Relaxed structures: SnSi2

One point defect at a time was put into SnSi2: Sn vacancy (site 1 of 4); Sn vacancy (site 2 of 4); Si-on-Sn antisite (site 2 of 4). The perfect cell has 36 atoms. Its lattice was held, and the atoms relaxed.

SnSi2 (P3m1), relaxed in r2SCAN (VASP):
{"group": "P3m1", "cell": {"a": 4.098, "c": 20.368}, "sites": [["Si", "1b", "1/3", "2/3", 0.1906], ["Si", "1b", "1/3", "2/3", 0.3059], ["Si", "1b", "1/3", "2/3", 0.5381], ["Si", "1b", "1/3", "2/3", 0.6544], ["Si", "1b", "1/3", "2/3", 0.8412], ["Si", "1c", "2/3", "1/3", 0.0162], ["Si", "1c", "2/3", "1/3", 0.6896], ["Si", "1c", "2/3", "1/3", 0.8066], ["Sn", "1b", "1/3", "2/3", 0.9696], ["Sn", "1c", "2/3", "1/3", 0.1435], ["Sn", "1c", "2/3", "1/3", 0.3528], ["Sn", "1c", "2/3", "1/3", 0.4914]]}

SnSi2 (P3m1), relaxed in PBEsol (VASP):
{"group": "P3m1", "cell": {"a": 4.086, "c": 20.291}, "sites": [["Si", "1b", "1/3", "2/3", 0.1596], ["Si", "1b", "1/3", "2/3", 0.3448], ["Si", "1b", "1/3", "2/3", 0.4614], ["Si", "1b", "1/3", "2/3", 0.6939], ["Si", "1b", "1/3", "2/3", 0.8094], ["Si", "1c", "2/3", "1/3", 0.1933], ["Si", "1c", "2/3", "1/3", 0.3105], ["Si", "1c", "2/3", "1/3", 0.9842], ["Sn", "1b", "1/3", "2/3", 0.0311], ["Sn", "1c", "2/3", "1/3", 0.5082], ["Sn", "1c", "2/3", "1/3", 0.6466], ["Sn", "1c", "2/3", "1/3", 0.857]]}

A neutral Sn vacancy (site 1 of 4) in SnSi2 (P3m1), 36-atom cell, relaxed in r2SCAN (VASP):
{"group": "P31m", "cell": {"a": 7.097, "c": 20.368}, "sites": [["Si", "1a", 0, 0, 0.042], ["Si", "1a", 0, 0, 0.6894], ["Si", "1a", 0, 0, 0.8072], ["Si", "2b", "1/3", "2/3", 0.0185], ["Si", "2b", "1/3", "2/3", 0.6918], ["Si", "2b", "1/3", "2/3", 0.8099], ["Si", "3c", 0, 0.2254, 0.1833], ["Si", "3c", 0, 0.3152, 0.2972], ["Si", "3c", 0, 0.3307, 0.8449], ["Si", "3c", 0, 0.336, 0.6543], ["Si", "3c", 0, 0.3398, 0.5373], ["Sn", "1a", 0, 0, 0.3591], ["Sn", "1a", 0, 0, 0.4958], ["Sn", "2b", "1/3", "2/3", 0.1469], ["Sn", "2b", "1/3", "2/3", 0.3418], ["Sn", "2b", "1/3", "2/3", 0.4847], ["Sn", "3c", 0, 0.315, 0.9751]]}

A neutral Sn vacancy (site 1 of 4) in SnSi2 (P3m1), 36-atom cell, relaxed in PBEsol (VASP):
{"group": "P31m", "cell": {"a": 7.077, "c": 20.291}, "sites": [["Si", "1a", 0, 0, 0.0508], ["Si", "1a", 0, 0, 0.6891], ["Si", "1a", 0, 0, 0.8074], ["Si", "2b", "1/3", "2/3", 0.0195], ["Si", "2b", "1/3", "2/3", 0.6926], ["Si", "2b", "1/3", "2/3", 0.8115], ["Si", "3c", 0, 0.2195, 0.1797], ["Si", "3c", 0, 0.3128, 0.2942], ["Si", "3c", 0, 0.3293, 0.8462], ["Si", "3c", 0, 0.3365, 0.6548], ["Si", "3c", 0, 0.3414, 0.5371], ["Sn", "1a", 0, 0, 0.3588], ["Sn", "1a", 0, 0, 0.4961], ["Sn", "2b", "1/3", "2/3", 0.1482], ["Sn", "2b", "1/3", "2/3", 0.3393], ["Sn", "2b", "1/3", "2/3", 0.4829], ["Sn", "3c", 0, 0.3091, 0.977]]}

A neutral Sn vacancy (site 2 of 4) in SnSi2 (P3m1), 36-atom cell, relaxed in r2SCAN (VASP):
{"group": "P31m", "cell": {"a": 7.097, "c": 20.368}, "sites": [["Si", "1a", 0, 0, 0.0108], ["Si", "1a", 0, 0, 0.6898], ["Si", "1a", 0, 0, 0.8076], ["Si", "2b", "1/3", "2/3", 0.0227], ["Si", "2b", "1/3", "2/3", 0.6877], ["Si", "2b", "1/3", "2/3", 0.8052], ["Si", "3c", 0, 0.227, 0.3107], ["Si", "3c", 0, 0.3158, 0.1976], ["Si", "3c", 0, 0.3184, 0.5354], ["Si", "3c", 0, 0.3314, 0.6517], ["Si", "3c", 0, 0.3361, 0.8417], ["Sn", "1a", 0, 0, 0.1359], ["Sn", "1a", 0, 0, 0.4681], ["Sn", "2b", "1/3", "2/3", 0.1528], ["Sn", "2b", "1/3", "2/3", 0.3477], ["Sn", "2b", "1/3", "2/3", 0.4888], ["Sn", "3c", 0, 0.3406, 0.971]]}

A neutral Sn vacancy (site 2 of 4) in SnSi2 (P3m1), 36-atom cell, relaxed in PBEsol (VASP):
{"group": "P31m", "cell": {"a": 7.077, "c": 20.291}, "sites": [["Si", "1a", 0, 0, 0.0102], ["Si", "1a", 0, 0, 0.6895], ["Si", "1a", 0, 0, 0.8078], ["Si", "2b", "1/3", "2/3", 0.0243], ["Si", "2b", "1/3", "2/3", 0.6863], ["Si", "2b", "1/3", "2/3", 0.8045], ["Si", "3c", 0, 0.2195, 0.3136], ["Si", "3c", 0, 0.3131, 0.2001], ["Si", "3c", 0, 0.3154, 0.5338], ["Si", "3c", 0, 0.3304, 0.6509], ["Si", "3c", 0, 0.3366, 0.8413], ["Sn", "1a", 0, 0, 0.1357], ["Sn", "1a", 0, 0, 0.4635], ["Sn", "2b", "1/3", "2/3", 0.155], ["Sn", "2b", "1/3", "2/3", 0.3461], ["Sn", "2b", "1/3", "2/3", 0.4875], ["Sn", "3c", 0, 0.3423, 0.971]]}

A neutral Si-on-Sn antisite (site 2 of 4) in SnSi2 (P3m1), 36-atom cell, relaxed in r2SCAN (VASP):
{"group": "P31m", "cell": {"a": 7.097, "c": 20.368}, "sites": [["Si", "1a", 0, 0, 0.0153], ["Si", "1a", 0, 0, 0.3508], ["Si", "1a", 0, 0, 0.6893], ["Si", "1a", 0, 0, 0.8068], ["Si", "2b", "1/3", "2/3", 0.0188], ["Si", "2b", "1/3", "2/3", 0.6878], ["Si", "2b", "1/3", "2/3", 0.8054], ["Si", "3c", 0, 0.3114, 0.3096], ["Si", "3c", 0, 0.3284, 0.1934], ["Si", "3c", 0, 0.3286, 0.5355], ["Si", "3c", 0, 0.3309, 0.6523], ["Si", "3c", 0, 0.3344, 0.8412], ["Sn", "1a", 0, 0, 0.1424], ["Sn", "1a", 0, 0, 0.4823], ["Sn", "2b", "1/3", "2/3", 0.1472], ["Sn", "2b", "1/3", "2/3", 0.3527], ["Sn", "2b", "1/3", "2/3", 0.491], ["Sn", "3c", 0, 0.3356, 0.9704]]}

A neutral Si-on-Sn antisite (site 2 of 4) in SnSi2 (P3m1), 36-atom cell, relaxed in PBEsol (VASP):
{"group": "P31m", "cell": {"a": 7.077, "c": 20.291}, "sites": [["Si", "1a", 0, 0, 0.0146], ["Si", "1a", 0, 0, 0.3514], ["Si", "1a", 0, 0, 0.6894], ["Si", "1a", 0, 0, 0.807], ["Si", "2b", "1/3", "2/3", 0.0187], ["Si", "2b", "1/3", "2/3", 0.6875], ["Si", "2b", "1/3", "2/3", 0.8054], ["Si", "3c", 0, 0.3115, 0.3099], ["Si", "3c", 0, 0.3281, 0.1934], ["Si", "3c", 0, 0.3282, 0.5359], ["Si", "3c", 0, 0.3308, 0.653], ["Si", "3c", 0, 0.3345, 0.8406], ["Sn", "1a", 0, 0, 0.1417], ["Sn", "1a", 0, 0, 0.4824], ["Sn", "2b", "1/3", "2/3", 0.1471], ["Sn", "2b", "1/3", "2/3", 0.353], ["Sn", "2b", "1/3", "2/3", 0.4913], ["Sn", "3c", 0, 0.336, 0.9697]]}
